Relaxed structures: Fe3AlC

In Fe3AlC, every Al atom was replaced by Sc or Ga. Each began in the structure of Fe3AlC, and the atoms and the lattice relaxed within its symmetry.

Fe3AlC (Pm-3m), spin-polarized, relaxed in PBEsol (VASP):
{"group": "Pm-3m", "cell": {"a": 3.713}, "sites": [["Al", "1a", 0, 0, 0], ["C", "1b", 0.5, 0.5, 0.5], ["Fe", "3c", 0, 0.5, 0.5]]}

Fe3GaC (Pm-3m), spin-polarized, relaxed in PBEsol (VASP):
{"group": "Pm-3m", "cell": {"a": 3.719}, "sites": [["C", "1b", 0.5, 0.5, 0.5], ["Fe", "3c", 0, 0.5, 0.5], ["Ga", "1a", 0, 0, 0]]}

Fe3GaC (Pm-3m), spin-polarized, relaxed in r2SCAN (VASP) (doubtful):
{"group": "Pm-3m", "cell": {"a": 3.804}, "sites": [["C", "1b", 0.5, 0.5, 0.5], ["Fe", "3c", 0, 0.5, 0.5], ["Ga", "1a", 0, 0, 0]]}

Fe3ScC (Pm-3m), held on the lattice of Fe3AlC, spin-polarized, relaxed in PBEsol (VASP):
{"group": "Pm-3m", "cell": {"a": 3.713}, "sites": [["C", "1b", 0.5, 0.5, 0.5], ["Fe", "3c", 0, 0.5, 0.5], ["Sc", "1a", 0, 0, 0]]}

Fe3ScC (Pm-3m), held on the lattice of Fe3AlC, spin-polarized, relaxed in r2SCAN (VASP) (doubtful):
{"group": "Pm-3m", "cell": {"a": 3.793}, "sites": [["C", "1b", 0.5, 0.5, 0.5], ["Fe", "3c", 0, 0.5, 0.5], ["Sc", "1a", 0, 0, 0]]}
